Relaxed structures: SnGe

Films of SnGe with (10-10) faces were cut to different thicknesses. Hydrogen caps every broken bond. The in-plane lattice was held at the bulk's, and all atoms relaxed.

The (10-10) surface of SnGe (P63mc), 3.7 Å film, hydrogen-capped, relaxed in PBEsol (VASP):
8
Lattice="4.3105 0 0 0 7.0861 0 0 0 17.5399" pbc="T T F"
H 2.155 0.531 6.533
H 2.155 3.936 6.758
Ge 2.155 4.453 8.217
Sn 2.155 7.074 8.172
Ge 0 0.91 9.323
Sn 0 3.531 9.368
H 0 0.393 10.782
H 0 4.074 11.006

The (10-10) surface of SnGe (P63mc), 7.5 Å film, hydrogen-capped, relaxed in PBEsol (VASP):
12
Lattice="4.3105 0 0 0 7.0861 0 0 0 21.2702" pbc="T T F"
H 2.155 0.544 6.548
H 2.155 3.931 6.749
Ge 2.155 4.443 8.214
Sn 2.155 7.075 8.188
Ge 0 0.888 9.396
Sn 0 3.535 9.406
Ge 0 4.431 11.874
Sn 0 7.078 11.865
Ge 2.155 0.9 13.057
Sn 2.155 3.532 13.083
H 2.155 0.387 14.521
H 2.155 4.087 14.722

The (10-10) surface of SnGe (P63mc), 11.2 Å film, hydrogen-capped, relaxed in PBEsol (VASP):
16
Lattice="4.3105 0 0 0 7.0861 0 0 0 25.0005" pbc="T T F"
H 2.155 0.545 6.555
H 2.155 3.932 6.747
Ge 2.155 4.441 8.213
Sn 2.155 7.073 8.195
Ge 0 0.888 9.404
Sn 0 3.533 9.407
Ge 0 4.428 11.882
Sn 0 7.083 11.88
Ge 2.155 0.884 13.118
Sn 2.155 3.54 13.121
Ge 2.155 4.431 15.597
Sn 2.155 7.076 15.593
Ge 0 0.898 16.787
Sn 0 3.53 16.806
H 0 0.389 18.254
H 0 4.088 18.446
